Relaxed structures: Sr2FeNiO6

In Sr2FeNiO6, one Fe atom in 4 was replaced by Mn or Cu. All runs used one cell of 40 atoms, in which the atoms and the lattice relaxed.

Sr2FeNiO6 (Fm-3m), spin-polarized, relaxed in r2SCAN:
{"group": "Fm-3m", "cell": {"a": 7.592}, "sites": [["Fe", "4b", 0, 0, 0.5], ["Ni", "4a", 0, 0, 0], ["O", "24e", 0, 0, 0.2527], ["Sr", "8c", 0.25, 0.25, 0.25]]}

Mn substituting for Fe in Sr2FeNiO6 (Fm-3m), 1 in 4, spin-polarized, relaxed in r2SCAN:
{"group": "Pm-3m", "cell": {"a": 7.592}, "sites": [["Fe", "3d", 0, 0, 0.5], ["Mn", "1b", 0.5, 0.5, 0.5], ["Ni", "1a", 0, 0, 0], ["Ni", "3c", 0, 0.5, 0.5], ["O", "6e", 0, 0, 0.2528], ["O", "6f", 0.2499, 0.5, 0.5], ["O", "12h", 0, 0.2473, 0.5], ["Sr", "8g", 0.2505, 0.2505, 0.2505]]}

Mn substituting for Fe in Sr2FeNiO6 (Fm-3m), 1 in 4, spin-polarized, relaxed in PBEsol:
{"group": "Pm-3m", "cell": {"a": 7.539}, "sites": [["Fe", "3d", 0, 0, 0.5], ["Mn", "1b", 0.5, 0.5, 0.5], ["Ni", "1a", 0, 0, 0], ["Ni", "3c", 0, 0.5, 0.5], ["O", "6e", 0, 0, 0.2521], ["O", "6f", 0.2517, 0.5, 0.5], ["O", "12h", 0, 0.2476, 0.5], ["Sr", "8g", 0.2497, 0.2497, 0.2497]]}

Cu substituting for Fe in Sr2FeNiO6 (Fm-3m), 1 in 4, spin-polarized, relaxed in r2SCAN:
{"group": "Pm-3m", "cell": {"a": 7.598}, "sites": [["Cu", "1b", 0.5, 0.5, 0.5], ["Fe", "3d", 0, 0, 0.5], ["Ni", "1a", 0, 0, 0], ["Ni", "3c", 0, 0.5, 0.5], ["O", "6e", 0, 0, 0.2536], ["O", "6f", 0.2458, 0.5, 0.5], ["O", "12h", 0, 0.2482, 0.5], ["Sr", "8g", 0.2514, 0.2514, 0.2514]]}

Cu substituting for Fe in Sr2FeNiO6 (Fm-3m), 1 in 4, spin-polarized, relaxed in PBEsol:
{"group": "Pm-3m", "cell": {"a": 7.554}, "sites": [["Cu", "1b", 0.5, 0.5, 0.5], ["Fe", "3d", 0, 0, 0.5], ["Ni", "1a", 0, 0, 0], ["Ni", "3c", 0, 0.5, 0.5], ["O", "6e", 0, 0, 0.2526], ["O", "6f", 0.2453, 0.5, 0.5], ["O", "12h", 0, 0.2471, 0.5], ["Sr", "8g", 0.2511, 0.2511, 0.2511]]}
